Relaxed structures: Sb2Se3

In a sheet of Sb2Se3, a fraction x of the Se atoms was replaced by Te. Every composition used one cell of 10 atoms with 6 of these sites, and the atoms and the in-plane lattice relaxed.

A sheet of Sb2TeSe2, relaxed in PBEsol (VASP):
10
Lattice="9.6775 0 0 0 4.0695 0 0 0 19.4034" pbc="T T F"
Te 8.044 3.052 6.355
Sb 9.525 1.017 7.792
Se 4.562 1.017 7.981
Sb 6.232 3.052 8.891
Se 1.609 3.052 9.423
Se 8.069 1.017 9.98
Sb 3.446 1.017 10.512
Se 5.115 3.052 11.422
Sb 0.152 3.052 11.612
Te 1.633 1.017 13.048

A sheet of Sb2Te2Se, relaxed in PBEsol (VASP):
10
Lattice="9.646 0 0 0 4.1607 0 0 0 19.5549" pbc="T T F"
Te 8.117 3.121 6.471
Te 4.467 1.04 7.836
Sb 9.603 1.04 7.888
Sb 6.268 3.121 8.904
Se 1.581 3.121 9.539
Se 8.065 1.04 10.016
Sb 3.378 1.04 10.651
Sb 0.043 3.121 11.666
Te 5.179 3.121 11.718
Te 1.529 1.04 13.084

A sheet of Sb4Te5Se, relaxed in PBEsol (VASP):
10
Lattice="10.1544 0 0 0 4.1872 0 0 0 19.6559" pbc="T T F"
Te 8.256 3.14 6.559
Sb 9.845 1.047 7.856
Te 4.91 1.047 8.003
Sb 6.648 3.14 9.141
Te 1.788 3.14 9.317
Se 8.554 1.047 10.12
Sb 3.616 1.047 10.714
Sb 0.161 3.14 11.654
Te 5.368 3.14 11.858
Te 1.625 1.047 13.057

A sheet of Sb2Te3, relaxed in PBEsol (VASP):
10
Lattice="10.445 0 0 0 4.2203 0 0 0 19.7568" pbc="T T F"
Te 8.546 3.165 6.644
Te 5.029 1.055 7.96
Sb 10.091 1.055 7.955
Sb 6.753 3.165 9.12
Te 1.773 3.165 9.349
Te 8.672 1.055 10.408
Sb 3.692 1.055 10.637
Sb 0.354 3.165 11.802
Te 5.416 3.165 11.797
Te 1.899 1.055 13.113
